Relaxed structures: Fe5Co4Ni

One point defect at a time was put into Fe5Co4Ni: Fe vacancy (next to 8 Co); Ni-on-Co antisite. The perfect cell has 30 atoms. Its lattice was held, and the atoms relaxed.

A neutral Fe vacancy (next to 8 Co) in Fe5Co4Ni (P4/m), 30-atom cell, spin-polarized, relaxed in PBEsol (VASP):
{"group": "P4/m", "cell": {"a": 6.231, "c": 8.466}, "sites": [["Co", "4k", 0.1996, 0.3971, 0.5], ["Co", "8l", 0.2049, 0.3975, 0.164], ["Fe", "2h", 0.5, 0.5, 0.3321], ["Fe", "4j", 0.1016, 0.6915, 0], ["Fe", "8l", 0.0974, 0.6974, 0.3299], ["Ni", "1b", 0, 0, 0.5], ["Ni", "2g", 0, 0, 0.1556]]}

A neutral Ni-on-Co antisite in Fe5Co4Ni (P4/m), 30-atom cell, spin-polarized, relaxed in PBEsol (VASP):
30
Lattice="6.231 0 0 0 6.231 0 0 0 8.4659" pbc="T T T"
Fe 1.858 0.623 0.014
Fe 5.616 1.858 0.011
Co 3.747 1.254 1.411
Co 1.231 2.502 1.411
Ni 4.986 3.803 1.411
Co 2.5 4.982 1.411
Ni 6.201 6.149 1.411
Fe 1.858 0.623 2.808
Fe 5.616 1.858 2.811
Fe 3.113 3.109 2.825
Fe 0.637 4.35 2.849
Fe 4.347 5.633 2.853
Co 3.754 1.252 4.231
Co 1.243 2.466 4.234
Co 4.984 3.754 4.217
Co 2.474 4.989 4.236
Ni 0.024 0.006 4.323
Fe 1.92 0.638 5.644
Fe 5.584 1.905 5.644
Fe 3.111 3.124 5.644
Fe 0.628 4.315 5.644
Fe 4.339 5.597 5.644
Ni 0.024 0.006 6.964
Co 3.754 1.252 7.057
Co 1.243 2.466 7.054
Co 4.984 3.754 7.071
Co 2.474 4.989 7.052
Fe 0.637 4.35 8.439
Fe 4.347 5.633 8.435
Fe 3.113 3.109 8.463
